Relaxed structures: SnSi6C7

The amount of Ga in SnSi6C7 was varied, by putting it in place of one Si atom (site 5 of 6) in cells of 42 and 14 atoms. In each cell the atoms and the lattice relaxed.

Ga substituting for Si (site 5 of 6) in SnSi6C7 (R3m), 5.56% Ga, relaxed in PBEsol (VASP):
42
Lattice="4.7275 -2.7294 0.0001 4.7276 2.7296 0.0001 -1.5755 0.9096 18.1989" pbc="T T T"
C 3.151 -1.82 0.477
C 1.576 0.91 0.477
C 4.728 0.91 0.485
Si 3.152 -1.82 2.36
Si 1.576 0.91 2.36
Si 4.728 0.91 2.373
C 1.584 -0.906 2.963
C 4.728 -0.919 2.963
C 3.145 1.824 2.963
Sn 1.586 -0.904 5.153
Sn 4.727 -0.921 5.153
Sn 3.141 1.826 5.153
C 4.727 0.91 6.059
C 3.151 -1.819 6.154
C 1.575 0.91 6.154
Si 3.152 -1.82 8.045
Si 1.576 0.91 8.045
Ga 4.728 0.91 8.036
C 3.068 -0.049 8.654
C 6.388 -0.048 8.654
C 0 0.097 8.654
Si 0 0.014 10.526
Si 3.14 -0.007 10.526
Si 6.316 -0.007 10.526
C 4.728 -0.901 11.152
C 3.159 1.815 11.152
C 6.296 1.815 11.152
Si 4.728 -0.906 13.04
Si 3.156 1.817 13.04
Si 6.3 1.817 13.04
C 0.001 0.002 13.668
C 3.15 -0.002 13.669
C 6.306 -0.001 13.669
Si 0.001 0.001 15.55
Si 3.151 -0.001 15.55
Si 6.304 -0.001 15.55
C 1.577 0.91 16.173
C 4.727 0.91 16.172
C 7.88 0.909 16.174
Si 3.152 -1.82 18.056
Si 1.577 0.91 18.056
Si 4.727 0.91 18.055

Ga substituting for Si (site 5 of 6) in SnSi6C7 (R3m), 16.7% Ga, relaxed in PBEsol (VASP):
14
Lattice="-3.1568 0 0 1.5784 -2.7339 0 1.5784 0.9113 18.4487" pbc="T T T"
C 0 -1.823 0.457
Si 0 -1.823 2.346
C -1.578 -0.911 2.939
Sn -1.578 -0.911 5.135
C 0 -1.823 6.109
Ga 0 -1.823 8.091
C 0 0 8.899
Si 0 0 10.753
C 1.578 -0.911 11.382
Si 1.578 -0.911 13.273
C 0 0 13.898
Si 0 0 15.783
C 0 -1.823 16.401
Si 0 -1.823 18.287
